Relaxed structures from a DFT study of Si on O's site in GeO2 (P42/mnm)

They can include metastable forms and reference structures, such as a clean host or a free molecule. Learned potentials proposed many of the starting structures, and made any amorphous part.

A periodic cell (Ge32O63Si, charge +4), relaxed in r2SCAN:
96
Lattice="0 8.8233 -5.7402 8.8233 0 -5.7402 -8.8233 0 -5.7402" pbc="T T T"
O 0.894 7.993 -15.781
O 1.331 5.745 -14.324
O -1.323 7.456 -14.347
Ge 0.023 8.813 -14.339
Ge 4.379 8.822 -14.331
O 0.786 3.498 -12.876
O -0.872 5.254 -12.91
Ge -2.19 6.596 -12.906
Ge 2.195 6.637 -12.905
O -3.525 7.943 -12.91
O 0.876 7.976 -12.907
O 5.263 7.972 -12.904
O -1.353 3.062 -11.471
O 1.335 5.747 -11.485
O -3.085 5.775 -11.471
O 5.76 5.788 -11.462
O -5.777 7.408 -11.474
O 7.437 7.446 -11.476
O -1.325 7.455 -11.474
O 3.061 7.459 -11.456
Ge 0.019 8.814 -11.472
Ge 4.382 8.821 -11.475
Ge -0.045 4.471 -11.445
Ge 4.406 4.581 -11.399
Ge -4.42 8.649 -11.441
Ge 8.735 8.668 -11.41
Ge 2.22 2.218 -10.058
O 0.867 3.544 -10.078
O -5.314 5.28 -10.069
Ge -2.194 6.619 -10.055
O 5.302 7.969 -10.055
O -0.893 0.839 -10.031
Ge -2.251 2.232 -10.045
O -3.535 3.609 -10.036
O 5.277 3.602 -10.034
O -0.879 5.262 -10.008
O 3.506 5.284 -9.997
Ge -6.648 6.593 -10.029
Ge 2.168 6.603 -10.041
Ge 6.616 6.591 -10.003
O -3.522 7.983 -10.014
O 0.862 7.959 -10.046
Ge -4.415 4.576 -8.669
Ge -0.039 8.738 -8.666
O 5.74 1.35 -8.594
O 1.327 1.355 -8.625
O -1.334 3.027 -8.619
O 3.068 3.042 -8.616
O -5.639 3.073 -8.579
O 7.464 3.053 -8.594
Ge 0.005 4.402 -8.591
Ge 4.38 4.41 -8.589
Ge 8.79 4.432 -8.621
O -3.063 5.795 -8.614
O 1.296 5.763 -8.601
O 5.732 5.767 -8.591
O 3.03 7.42 -8.594
O -5.763 7.459 -8.616
O -1.363 7.482 -8.58
Ge 4.397 8.648 -8.637
O -3.233 1.443 -8.488
O -5.384 0.653 -7.152
O -0.864 0.799 -7.168
O 3.526 0.851 -7.165
Ge -2.021 2.171 -7.162
Ge 2.2 2.2 -7.157
Ge -4.812 2.296 -7.172
Ge 6.521 2.28 -7.162
O 0.848 3.535 -7.161
O -3.544 3.601 -7.164
O 5.239 3.579 -7.163
O -0.905 5.229 -7.163
O 3.507 5.239 -7.163
O -5.256 5.305 -7.165
Ge -2.226 6.609 -7.172
Ge 2.173 6.564 -7.161
O 0.84 7.99 -7.151
Si -7.91 1.867 -6.974
O -3.237 1.445 -5.841
O -5.653 3.07 -5.761
O 5.748 1.347 -5.731
O 1.331 1.351 -5.698
O -1.336 3.031 -5.709
O 3.072 3.041 -5.706
Ge 0.006 4.4 -5.727
Ge 4.386 4.414 -5.737
O 1.289 5.769 -5.723
O -5.32 0.818 -4.357
O -0.928 0.826 -4.319
Ge -2.248 2.224 -4.286
Ge 2.215 2.205 -4.256
O 0.881 3.552 -4.259
O -0.882 5.248 -4.309
O 3.527 0.822 -4.246
O 1.262 1.355 -2.8
O -0.7 1.016 -1.395

A periodic cell (Ge32O63Si, charge +3, atomic moments summing to 0.8 μB), relaxed in r2SCAN:
96
Lattice="0 8.8233 -5.7402 8.8233 0 -5.7402 -8.8233 0 -5.7402" pbc="T T T"
O 0.911 7.953 -15.784
O -1.348 7.546 -14.418
O -0.885 5.346 -12.971
Ge 2.26 6.628 -12.935
Ge -2.219 6.676 -12.932
O 0.875 7.933 -12.918
O 5.262 7.933 -12.91
O -3.537 7.955 -12.929
O 0.694 3.517 -12.751
Si 0.254 2.205 -11.488
O -1.303 3.045 -11.485
Ge -4.408 4.43 -11.486
Ge -0.041 4.79 -11.485
O -3.04 5.759 -11.485
O 1.414 5.798 -11.486
O -5.741 7.436 -11.486
O 7.381 7.425 -11.486
O -1.316 7.473 -11.485
O 3.075 7.488 -11.485
Ge -4.373 8.778 -11.485
Ge 4.401 8.805 -11.486
O -0.618 1.02 -10.252
O 0.698 3.512 -10.219
O -3.562 3.551 -10.058
O 3.577 5.266 -10.059
O 0.874 7.931 -10.053
O 5.263 7.932 -10.062
Ge 2.327 2.126 -10.046
Ge -2.315 2.22 -10.023
O 5.299 3.533 -10.028
O -5.263 5.243 -10.045
O -0.885 5.346 -10
Ge -6.578 6.552 -10.047
Ge 2.259 6.628 -10.036
Ge 6.566 6.559 -10.026
Ge -2.22 6.676 -10.04
O -3.538 7.956 -10.041
Ge 0.067 0.005 -8.585
O -3.012 1.281 -8.623
O 1.366 1.335 -8.575
O -1.34 3.031 -8.647
O -5.773 3.069 -8.599
O 3.052 3.07 -8.631
Ge -4.417 4.4 -8.599
Ge -0.023 4.4 -8.603
Ge 4.407 4.403 -8.631
O -7.458 5.707 -8.588
O 1.367 5.706 -8.641
O -3.07 5.753 -8.64
O 5.754 5.754 -8.591
O -5.748 7.458 -8.631
O -1.35 7.544 -8.553
O 3.075 7.46 -8.601
Ge -4.401 8.787 -8.597
Ge 4.426 8.786 -8.635
O -5.222 0.796 -7.177
O -0.835 0.852 -7.188
O 3.591 0.872 -7.184
Ge -6.496 2.117 -7.185
Ge -2.187 2.184 -7.174
Ge 2.216 2.208 -7.17
Ge 6.507 2.219 -7.209
O -3.525 3.532 -7.202
O 0.851 3.546 -7.192
O 5.262 3.552 -7.173
O 3.562 5.244 -7.185
O -5.247 5.266 -7.172
O -0.867 5.267 -7.184
Ge -2.259 6.558 -7.204
Ge 2.246 6.553 -7.185
O 0.909 7.952 -7.187
Ge 0.035 0.002 -5.744
O -3.044 1.322 -5.745
O 1.37 1.336 -5.745
O 5.807 1.312 -5.746
O -5.679 3.041 -5.745
O -1.339 3.051 -5.746
O 3.07 3.074 -5.745
Ge -4.383 4.384 -5.745
Ge -0.009 4.391 -5.745
O -3.064 5.713 -5.745
O 1.319 5.768 -5.746
Ge -0.041 8.447 -5.745
O -5.227 0.796 -4.316
O -0.836 0.852 -4.301
O 3.592 0.872 -4.307
Ge -2.187 2.185 -4.319
Ge 2.217 2.207 -4.32
O 0.851 3.546 -4.298
O -0.868 5.267 -4.307
Ge 0.065 0.003 -2.905
O -3.015 1.282 -2.869
O 1.367 1.333 -2.917
Ge -0.023 4.4 -2.889
O -1.34 3.031 -2.845
O -0.618 1.021 -1.242

A periodic cell (Ge32O63Si, charge +3, atomic moments summing to 0.8 μB), relaxed in r2SCAN:
96
Lattice="0 8.8233 -5.7402 8.8233 0 -5.7402 -8.8233 0 -5.7402" pbc="T T T"
O 0.847 7.956 -15.768
O -1.367 7.521 -14.37
Ge 0.022 8.809 -14.305
O -0.887 5.274 -12.949
Ge 2.226 6.635 -12.929
Ge -2.238 6.659 -12.926
O 0.855 7.942 -12.903
O -3.585 7.971 -12.927
O 5.266 7.967 -12.903
O 0.808 3.462 -12.793
O -1.232 2.94 -11.461
Ge -0.018 4.672 -11.498
O -3.068 5.768 -11.497
O 1.382 5.78 -11.478
O 5.753 5.771 -11.48
O -5.789 7.459 -11.492
O -1.344 7.469 -11.496
O 3.061 7.477 -11.479
O 7.429 7.468 -11.472
Ge -4.407 8.78 -11.487
Ge 4.383 8.814 -11.473
Si 0.176 2.041 -10.982
O 0.693 3.487 -10.113
O -3.566 3.602 -10.063
O -5.273 5.281 -10.057
O 3.552 5.263 -10.05
Ge -2.236 6.652 -10.054
O 0.861 7.97 -10.054
O -0.823 1.065 -9.956
Ge 2.405 2.143 -10.006
Ge -2.409 2.219 -9.967
O 5.262 3.548 -10.047
O -0.903 5.292 -10.04
Ge -6.621 6.579 -10.046
Ge 2.223 6.631 -10.035
Ge 6.587 6.606 -10.031
O -3.564 7.951 -10.047
O 5.257 7.975 -10.04
O -5.741 3.114 -8.666
O -3.138 1.339 -8.557
O 1.365 1.33 -8.582
O 7.461 3.043 -8.598
O -1.434 3.104 -8.6
O 3.068 3.077 -8.601
Ge -0.078 4.434 -8.572
Ge 4.433 4.415 -8.619
Ge -4.409 4.468 -8.605
O -7.481 5.714 -8.586
O 1.344 5.696 -8.649
O -3.077 5.772 -8.62
O 5.752 5.768 -8.602
O 3.06 7.448 -8.604
O -5.77 7.465 -8.622
O -1.361 7.482 -8.616
Ge -4.413 8.784 -8.591
Ge 4.358 8.801 -8.613
Ge -6.493 2.297 -7.259
O 0.883 7.912 -7.271
O -0.865 0.867 -7.177
O 3.554 0.859 -7.175
Ge 2.191 2.209 -7.162
Ge 6.545 2.152 -7.217
O 0.82 3.547 -7.189
O -3.573 3.563 -7.181
O 5.297 3.554 -7.159
O 3.552 5.248 -7.192
O -5.282 5.278 -7.169
O -0.883 5.297 -7.156
Ge -2.238 6.617 -7.192
Ge 2.215 6.551 -7.19
O -5.357 0.834 -7.136
Ge -2.223 2.21 -7.148
O -5.739 3.058 -5.752
Ge 4.392 4.429 -5.756
Ge 0.023 8.553 -5.84
Ge -0.004 0.006 -5.745
O -3.093 1.34 -5.742
O 1.337 1.345 -5.74
O 5.75 1.348 -5.719
O -1.368 3.071 -5.734
O 3.054 3.073 -5.747
Ge -4.385 4.444 -5.742
Ge -0.025 4.405 -5.734
O 1.314 5.76 -5.746
O -5.258 0.78 -4.315
O -0.87 0.867 -4.327
O 3.535 0.867 -4.296
Ge -2.221 2.199 -4.317
Ge 2.187 2.206 -4.327
O 0.843 3.544 -4.303
O -0.875 5.272 -4.298
Ge -0.015 0.016 -2.918
O -3.11 1.337 -2.901
Ge -0.029 4.383 -2.888
O 1.343 1.385 -2.841
O -0.908 0.832 -1.486

A periodic cell (Ge32O63Si, charge +4), relaxed in HSE06:
96
Lattice="0 8.8233 -5.7402 8.8233 0 -5.7402 -8.8233 0 -5.7402" pbc="T T T"
O 0.892 7.939 -15.784
O -1.346 7.536 -14.401
O -0.849 5.32 -12.948
Ge 2.262 6.631 -12.934
Ge -2.214 6.681 -12.92
O 5.257 7.945 -12.907
O -3.55 7.964 -12.923
O 0.885 7.954 -12.917
O 0.72 3.427 -12.74
Si 0.156 2.176 -11.499
O -1.331 3.053 -11.482
Ge -4.418 4.44 -11.478
Ge 0.002 4.763 -11.483
O -3.029 5.769 -11.478
O 1.423 5.788 -11.48
O -5.753 7.438 -11.479
O 7.385 7.42 -11.482
O -1.319 7.476 -11.479
O 3.071 7.477 -11.48
Ge -4.38 8.779 -11.48
Ge 4.39 8.802 -11.48
O -0.62 1.007 -10.259
O 0.736 3.403 -10.236
O -3.574 3.566 -10.051
O 3.585 5.266 -10.053
O 5.258 7.945 -10.054
Ge -2.35 2.232 -10.013
Ge 2.376 2.189 -10.016
O 5.283 3.536 -10.028
O -5.251 5.25 -10.035
O -0.843 5.311 -10.014
Ge -6.577 6.544 -10.045
Ge 2.261 6.631 -10.026
Ge 6.571 6.572 -10.018
Ge -2.217 6.678 -10.039
O 0.882 7.95 -10.045
O -3.553 7.966 -10.037
Ge 0.077 -0.001 -8.587
O -3.026 1.299 -8.614
O 1.394 1.351 -8.639
O -1.354 3.035 -8.649
O 7.462 3.036 -8.575
O -5.77 3.075 -8.591
O 3.063 3.088 -8.61
Ge -4.406 4.418 -8.589
Ge -0.037 4.403 -8.579
Ge 4.426 4.428 -8.626
O -7.453 5.699 -8.58
O 1.373 5.695 -8.64
O -3.048 5.758 -8.637
O 5.777 5.763 -8.584
O -5.759 7.457 -8.63
O -1.348 7.532 -8.562
O 3.063 7.457 -8.59
Ge -4.411 8.786 -8.591
Ge 0.072 8.82 -8.638
Ge 4.415 8.786 -8.629
O -5.249 0.81 -7.157
O -0.81 0.86 -7.198
O 3.578 0.863 -7.183
Ge -6.466 2.158 -7.183
Ge -2.184 2.185 -7.166
Ge 2.215 2.208 -7.163
Ge 6.468 2.23 -7.211
O -3.539 3.535 -7.19
O 0.84 3.535 -7.194
O 5.252 3.57 -7.166
O -5.24 5.265 -7.165
O -0.865 5.263 -7.174
O 3.576 5.255 -7.18
Ge 2.246 6.545 -7.174
Ge -2.256 6.57 -7.204
O 0.887 7.939 -7.178
Ge 0.036 0.009 -5.741
O -3.036 1.321 -5.741
O 1.374 1.345 -5.738
O 5.784 1.337 -5.74
O -5.71 3.046 -5.737
O -1.343 3.046 -5.741
O 3.057 3.073 -5.736
Ge -4.359 4.41 -5.739
Ge -0.009 4.386 -5.74
O -3.054 5.734 -5.74
O 1.337 5.75 -5.74
Ge -0.045 8.432 -5.741
O -5.256 0.816 -4.324
O -0.814 0.858 -4.285
O 3.58 0.862 -4.296
Ge -2.185 2.185 -4.315
Ge 2.215 2.208 -4.307
O 0.838 3.536 -4.285
O -0.865 5.263 -4.307
O -3.033 1.3 -2.869
Ge -0.038 4.404 -2.899
O 1.388 1.343 -2.846
O -0.632 1.01 -1.234

A periodic cell (Ge32O63Si, charge +3, net moment 1 μB), relaxed in HSE06:
96
Lattice="0 8.8233 -5.7402 8.8233 0 -5.7402 -8.8233 0 -5.7402" pbc="T T T"
O 0.931 7.861 -15.607
O -1.362 7.517 -14.365
Ge 4.401 8.814 -14.347
O 0.842 3.536 -12.895
O -0.85 5.273 -12.908
Ge 2.231 6.636 -12.914
Ge -2.205 6.657 -12.908
O -3.576 7.983 -12.911
O 0.869 7.979 -12.908
O 5.288 7.988 -12.907
Si -0.023 1.56 -11.481
O -1.17 2.913 -11.481
Ge -4.382 4.411 -11.481
Ge 0.064 4.56 -11.481
O -3.051 5.777 -11.481
O 1.39 5.791 -11.481
O 5.759 5.764 -11.481
O -5.791 7.469 -11.481
O -1.343 7.491 -11.481
O 3.077 7.479 -11.481
O 0.84 3.536 -10.067
O -3.525 3.583 -10.053
O 5.262 3.555 -10.052
O -5.24 5.239 -10.055
O -0.85 5.274 -10.054
O 3.569 5.261 -10.055
Ge -2.205 6.657 -10.054
O -3.576 7.983 -10.051
O 0.868 7.979 -10.053
O 5.288 7.988 -10.054
O -0.817 1.002 -10.045
Ge -2.319 2.215 -9.973
Ge 2.282 2.27 -9.99
Ge -6.514 6.539 -9.995
Ge 2.232 6.636 -10.047
Ge 6.573 6.596 -10.019
Ge 0.01 0.026 -8.568
O -3.09 1.346 -8.575
O 1.359 1.376 -8.614
O -5.735 3.081 -8.638
O -1.383 3.083 -8.599
O 3.088 3.081 -8.584
O 7.441 3.083 -8.623
Ge -4.388 4.426 -8.589
Ge -0.008 4.416 -8.601
Ge 4.436 4.426 -8.632
O -7.419 5.709 -8.58
O 1.406 5.707 -8.642
O -3.061 5.773 -8.633
O 5.762 5.773 -8.589
O -5.707 7.44 -8.592
O 3.116 7.44 -8.629
O -1.363 7.517 -8.597
Ge 4.401 8.814 -8.615
O 0.929 7.858 -7.356
O -5.331 0.841 -7.156
O -0.846 0.874 -7.171
O 3.564 0.861 -7.181
Ge -2.204 2.214 -7.158
Ge 2.211 2.215 -7.155
Ge 6.504 2.215 -7.248
Ge -6.541 2.269 -7.231
O -3.562 3.555 -7.17
O 0.864 3.583 -7.165
O 5.299 3.583 -7.169
O 3.584 5.239 -7.167
O -5.255 5.261 -7.167
O -0.857 5.286 -7.184
Ge 2.309 6.538 -7.227
Ge -2.25 6.596 -7.203
Ge -4.416 0.008 -5.741
Ge 0.019 0.009 -5.741
Ge 4.407 0 -5.741
O -3.07 1.36 -5.741
O 1.358 1.364 -5.741
O 5.766 1.389 -5.74
O -5.779 3.041 -5.741
O -1.358 3.071 -5.741
O 3.085 3.069 -5.741
Ge -4.387 4.435 -5.741
Ge -0.031 4.402 -5.741
O 1.262 5.902 -5.74
O -1.369 7.41 -5.741
Ge 0.27 8.031 -5.741
O -5.331 0.842 -4.326
O -0.846 0.874 -4.311
O 3.564 0.861 -4.301
Ge -2.204 2.214 -4.324
Ge 2.211 2.215 -4.326
O 0.864 3.583 -4.317
O -0.857 5.285 -4.298
Ge 0.01 0.026 -2.913
O -3.089 1.346 -2.906
O 1.359 1.375 -2.866
Ge -0.008 4.416 -2.88
O -0.817 1.002 -1.437

A periodic cell (Ge32O63Si, charge +2), relaxed in HSE06:
96
Lattice="0 8.8233 -5.7402 8.8233 0 -5.7402 -8.8233 0 -5.7402" pbc="T T T"
O 0.89 7.77 -15.581
O -1.374 7.522 -14.357
Ge 4.402 8.821 -14.35
O 0.847 3.579 -12.912
O -0.853 5.284 -12.904
Ge 2.238 6.633 -12.912
Ge -2.207 6.653 -12.908
O -3.582 7.979 -12.907
O 0.867 7.97 -12.902
O 5.291 7.988 -12.908
Si 0.004 1.452 -11.482
O -1.144 2.896 -11.48
O 3.077 3.09 -11.48
Ge -4.385 4.405 -11.48
Ge 0.062 4.543 -11.48
O -3.055 5.774 -11.48
O 1.394 5.788 -11.48
O -5.819 7.48 -11.48
O -1.354 7.498 -11.48
O 3.082 7.486 -11.48
O -3.524 3.576 -10.053
O 5.272 3.559 -10.051
O -0.853 5.283 -10.057
O 3.588 5.278 -10.053
Ge -2.208 6.653 -10.052
O -3.583 7.979 -10.054
O 0.866 7.969 -10.059
O 5.291 7.989 -10.052
O -0.813 1.049 -9.984
Ge -2.291 2.224 -9.972
Ge 2.249 2.274 -10.034
O 0.847 3.577 -10.049
O -5.228 5.243 -10.049
Ge -6.527 6.53 -9.993
Ge 2.238 6.633 -10.048
Ge 6.59 6.599 -10.024
O 1.429 5.686 -8.652
Ge 0.016 0.015 -8.571
O -3.084 1.353 -8.574
O 1.37 1.353 -8.62
O -5.744 3.075 -8.615
O -1.391 3.113 -8.586
O 3.081 3.076 -8.604
O 7.431 3.113 -8.635
Ge -4.389 4.418 -8.584
Ge -0.002 4.422 -8.602
Ge 4.435 4.419 -8.636
Ge 8.821 4.422 -8.617
O -7.395 5.686 -8.568
O -3.056 5.769 -8.628
O 5.768 5.769 -8.593
O -5.71 7.448 -8.593
O 3.113 7.448 -8.627
O -1.375 7.522 -8.604
Ge 4.402 8.821 -8.61
O 0.889 7.768 -7.379
O -0.838 0.876 -7.169
O 3.573 0.865 -7.179
Ge -2.197 2.218 -7.157
Ge 2.213 2.21 -7.169
Ge 6.531 2.223 -7.248
Ge -6.578 2.271 -7.183
O -3.551 3.559 -7.169
O 0.863 3.563 -7.171
O 5.3 3.576 -7.167
O 3.596 5.244 -7.17
O -5.236 5.277 -7.167
O -0.839 5.288 -7.182
Ge 2.296 6.529 -7.227
Ge -2.234 6.599 -7.196
O -5.322 0.85 -7.149
Ge -4.423 0.013 -5.74
Ge 0.02 0.011 -5.74
Ge 4.421 0.005 -5.74
O -3.061 1.359 -5.74
O 1.371 1.357 -5.74
O 5.783 1.387 -5.74
O -1.35 3.077 -5.74
O 3.082 3.068 -5.74
Ge -4.38 4.437 -5.74
Ge -0.007 4.4 -5.741
O -3.057 5.758 -5.74
O 1.311 5.829 -5.739
O -1.354 7.39 -5.74
Ge 0.288 8.105 -5.74
O -5.323 0.85 -4.331
O -0.838 0.876 -4.312
O 3.573 0.866 -4.301
Ge -2.197 2.218 -4.324
Ge 2.213 2.21 -4.31
O 0.862 3.564 -4.309
O -0.839 5.288 -4.298
Ge 0.016 0.014 -2.91
O -3.085 1.353 -2.906
O 1.37 1.352 -2.86
O -0.815 1.049 -1.497

A periodic cell (Ge32O63Si, charge +1, net moment 1 μB), relaxed in HSE06:
96
Lattice="0 8.8233 -5.7402 8.8233 0 -5.7402 -8.8233 0 -5.7402" pbc="T T T"
O 1.04 8.033 -15.734
O -1.304 7.444 -14.364
Ge -4.38 8.817 -14.358
O 1.351 5.756 -14.324
O 0.828 3.53 -12.907
O -0.851 5.255 -12.908
Ge -2.171 6.607 -12.911
Ge 2.217 6.625 -12.901
O -3.517 7.942 -12.907
O 0.864 7.965 -12.902
O 5.291 7.975 -12.921
O -1.351 3.019 -11.481
O 3.074 3.079 -11.481
Ge -4.427 4.449 -11.481
Ge 0.016 4.408 -11.481
Ge 4.403 4.408 -11.481
O -3.05 5.751 -11.481
O 1.364 5.76 -11.481
O -1.327 7.462 -11.481
O 3.076 7.474 -11.481
O 7.394 7.475 -11.481
O -5.922 7.71 -11.482
Ge 4.404 8.814 -11.481
O 0.828 3.532 -10.055
O -3.595 3.585 -10.052
O 5.268 3.577 -10.053
O -5.259 5.308 -10.054
O -0.852 5.256 -10.054
Ge -2.171 6.607 -10.051
Ge 2.217 6.625 -10.061
O -3.517 7.942 -10.056
O 0.864 7.965 -10.061
Ge 2.223 2.18 -10.048
Ge -2.286 2.301 -9.991
O 3.556 5.275 -10.049
Ge -6.609 6.571 -9.983
Ge 6.595 6.579 -10.029
O 5.292 7.975 -10.042
O -1.048 0.896 -9.834
Ge 0.02 0.013 -8.569
O -3.119 1.425 -8.577
O 5.704 1.425 -8.645
O -5.769 3.063 -8.61
O -1.38 3.125 -8.588
O 3.055 3.064 -8.613
O 7.444 3.124 -8.633
Ge -8.821 4.412 -8.61
Ge -4.429 4.417 -8.585
Ge 0.001 4.413 -8.612
Ge 4.395 4.417 -8.638
O -3.057 5.752 -8.623
O 1.352 5.756 -8.638
O 5.767 5.752 -8.599
O -5.713 7.444 -8.585
O -1.305 7.444 -8.599
O 3.111 7.444 -8.638
Ge -4.381 8.817 -8.605
O 1.337 1.353 -8.537
O -5.164 0.837 -7.187
O -0.865 0.856 -7.158
O 3.586 0.866 -7.166
Ge -6.599 2.178 -7.173
Ge -2.19 2.236 -7.173
Ge 2.209 2.212 -7.165
Ge 6.537 2.301 -7.232
O -3.555 3.577 -7.169
O 0.864 3.587 -7.173
O 5.229 3.584 -7.17
O -5.268 5.274 -7.173
O -0.834 5.297 -7.166
O 3.565 5.308 -7.169
Ge -2.229 6.579 -7.194
Ge 2.214 6.571 -7.24
O 1.038 8.032 -7.229
Ge -4.262 0.047 -5.741
Ge 0.005 0.015 -5.741
Si -7.36 0.148 -5.742
Ge 8.103 0.295 -5.741
O 5.856 1.298 -5.741
O -3.017 1.385 -5.741
O 1.359 1.364 -5.741
O -1.34 3.087 -5.741
O 3.063 3.088 -5.741
Ge 0.01 4.429 -5.741
O -3.07 5.753 -5.741
O 1.388 5.801 -5.741
O -5.166 0.836 -4.297
O -0.865 0.856 -4.324
O 3.587 0.866 -4.316
Ge -2.189 2.236 -4.309
Ge 2.209 2.212 -4.317
O 0.864 3.586 -4.308
O -0.834 5.297 -4.316
Ge 0.02 0.012 -2.914
O 1.338 1.353 -2.945
O -1.048 0.895 -1.648

A periodic cell (Ge32O63Si), relaxed in HSE06:
96
Lattice="0 8.8233 -5.7402 8.8233 0 -5.7402 -8.8233 0 -5.7402" pbc="T T T"
O 0.88 7.87 -15.657
Ge -0.042 4.423 -14.326
O -1.347 7.415 -14.315
O -0.915 5.288 -12.869
Ge -2.233 6.616 -12.897
Ge 2.243 6.625 -12.913
O -3.526 7.941 -12.905
O 0.855 7.949 -12.888
O 5.28 7.987 -12.927
O 0.686 3.568 -12.783
Si 0.46 1.875 -11.965
Ge -4.4 4.404 -11.473
O -3.092 5.773 -11.462
O 1.381 5.812 -11.484
O 5.767 5.773 -11.477
O -5.761 7.448 -11.47
O -1.361 7.472 -11.464
O 3.093 7.475 -11.482
Ge -4.376 8.794 -11.459
Ge 4.431 8.822 -11.502
O -1.105 2.85 -11.433
Ge 0.001 4.633 -11.407
Ge -8.757 8.568 -11.353
Ge 2.076 2.24 -10.115
O -3.487 3.547 -10.069
O 3.558 5.276 -10.053
O 0.845 7.914 -10.079
O 5.318 7.961 -10.064
Ge -2.182 2.125 -9.991
O 5.287 3.579 -10.043
O 0.844 3.799 -9.986
O -5.254 5.227 -10.033
O -0.934 5.327 -10.01
Ge -6.59 6.555 -10.019
Ge 2.244 6.629 -10.03
Ge 6.609 6.585 -10.012
Ge -2.223 6.665 -10.03
O -3.549 7.969 -10.029
O -0.982 0.745 -9.852
Ge 4.376 0.016 -8.627
O -3.102 1.373 -8.572
O -5.715 3.032 -8.637
O 3.04 3.044 -8.644
O -1.333 3.057 -8.593
O 7.396 3.159 -8.639
Ge -4.366 4.399 -8.609
Ge 4.383 4.394 -8.633
Ge -0.02 4.461 -8.561
O -7.454 5.699 -8.557
O 5.735 5.747 -8.599
O -3.064 5.786 -8.606
O 1.372 5.791 -8.596
O -5.742 7.44 -8.606
O -1.358 7.527 -8.582
O 3.112 7.465 -8.619
Ge 4.476 8.772 -8.642
Ge -0.017 0.006 -8.527
O 1.303 1.346 -8.538
O -5.166 0.755 -7.193
O 3.571 0.86 -7.188
Ge -6.363 2.075 -7.225
Ge -2.192 2.211 -7.163
Ge 2.19 2.206 -7.206
Ge 6.544 2.215 -7.24
O -3.496 3.587 -7.192
O 0.859 3.591 -7.153
O 5.284 3.558 -7.159
O 3.557 5.239 -7.173
O -5.235 5.275 -7.188
Ge -2.217 6.624 -7.178
Ge 2.228 6.606 -7.179
O 0.867 7.905 -7.237
O -0.888 0.836 -7.118
O -0.858 5.289 -7.148
O 1.36 1.349 -5.776
O 5.824 1.343 -5.77
O -5.623 3.08 -5.785
O 3.073 3.055 -5.757
Ge 0.003 0 -5.729
O -3.065 1.365 -5.736
O -1.34 3.073 -5.736
Ge -4.394 4.411 -5.748
Ge 0.016 4.405 -5.712
O 1.353 5.764 -5.719
O -1.351 7.45 -5.73
Ge 2.218 2.183 -4.359
O -5.293 0.803 -4.339
O -0.857 0.855 -4.325
O 3.637 0.85 -4.337
Ge -2.201 2.219 -4.323
O 0.853 3.558 -4.27
O -0.842 5.285 -4.296
O 1.445 1.24 -3.072
Ge 0.067 0.003 -2.922
O -3.085 1.361 -2.905
O -0.741 1.158 -1.666

A periodic cell (Ge32O63Si, charge +1, net moment 1 μB), relaxed in HSE06:
96
Lattice="0 8.8233 -5.7402 8.8233 0 -5.7402 -8.8233 0 -5.7402" pbc="T T T"
O 0.89 7.773 -15.578
Ge -0.007 4.443 -14.358
O -1.379 7.523 -14.364
O 0.834 3.656 -12.926
O -0.878 5.309 -12.907
Ge 2.237 6.636 -12.913
Ge -2.215 6.654 -12.912
O -3.57 7.971 -12.908
O 0.854 7.958 -12.899
O 5.295 7.989 -12.907
Si 0.15 1.48 -11.48
O -1.114 2.905 -11.481
Ge -4.376 4.399 -11.482
Ge 0.047 4.563 -11.481
O -3.069 5.773 -11.482
O 1.386 5.807 -11.482
O -5.806 7.474 -11.482
O -1.362 7.5 -11.482
O 3.086 7.488 -11.482
Ge 2.178 2.224 -10.052
O -3.518 3.565 -10.054
O 5.273 3.556 -10.05
O -5.235 5.232 -10.051
O -0.879 5.31 -10.056
O 3.58 5.273 -10.054
Ge 2.237 6.636 -10.05
Ge -2.215 6.654 -10.051
O -3.57 7.971 -10.055
O 0.854 7.958 -10.064
O 5.295 7.989 -10.056
O -0.789 1.042 -9.994
Ge -2.253 2.216 -9.984
O 0.834 3.658 -10.036
Ge -6.525 6.537 -9.994
Ge 6.581 6.597 -10.028
Ge -4.411 0.003 -8.61
Ge 0.012 0.022 -8.569
O -3.065 1.351 -8.584
O -5.76 3.057 -8.608
O -1.383 3.115 -8.585
O 3.062 3.057 -8.616
O 7.441 3.114 -8.638
Ge -4.405 4.397 -8.585
Ge -0.007 4.443 -8.604
Ge 4.418 4.397 -8.638
O -7.396 5.703 -8.577
O 1.427 5.704 -8.645
O -3.068 5.766 -8.624
O 5.755 5.766 -8.599
O -5.703 7.447 -8.59
O 3.121 7.447 -8.633
O -1.38 7.524 -8.6
O 1.358 1.336 -8.54
O 0.89 7.773 -7.386
O -5.29 0.831 -7.167
O -0.855 0.869 -7.161
O 3.589 0.868 -7.174
Ge -6.643 2.224 -7.172
Ge -2.198 2.219 -7.161
Ge 2.212 2.211 -7.167
Ge 6.571 2.215 -7.239
O -3.55 3.556 -7.173
O 0.863 3.583 -7.168
O 5.306 3.565 -7.169
O 3.588 5.232 -7.172
O -5.244 5.273 -7.169
O -0.845 5.295 -7.18
Ge 2.299 6.537 -7.229
Ge -2.242 6.597 -7.195
Ge -4.416 0.017 -5.741
Ge 0.015 0.007 -5.741
Ge 4.429 0.011 -5.742
O -3.061 1.363 -5.741
O 1.367 1.358 -5.742
O 5.803 1.387 -5.741
O -5.743 3.079 -5.741
O -1.351 3.08 -5.741
O 3.085 3.067 -5.742
Ge -4.413 4.407 -5.742
Ge -0.005 4.405 -5.741
O -3.066 5.755 -5.741
O 1.31 5.841 -5.741
O -1.352 7.401 -5.741
Ge 0.292 8.117 -5.742
O -5.292 0.831 -4.316
O -0.855 0.869 -4.321
O 3.589 0.868 -4.309
Ge -2.198 2.219 -4.322
Ge 2.212 2.211 -4.317
O 0.863 3.583 -4.315
O -0.845 5.295 -4.303
Ge -4.412 0.003 -2.873
Ge 0.012 0.023 -2.913
O 1.358 1.336 -2.943
O -3.065 1.351 -2.898
O -0.788 1.043 -1.488
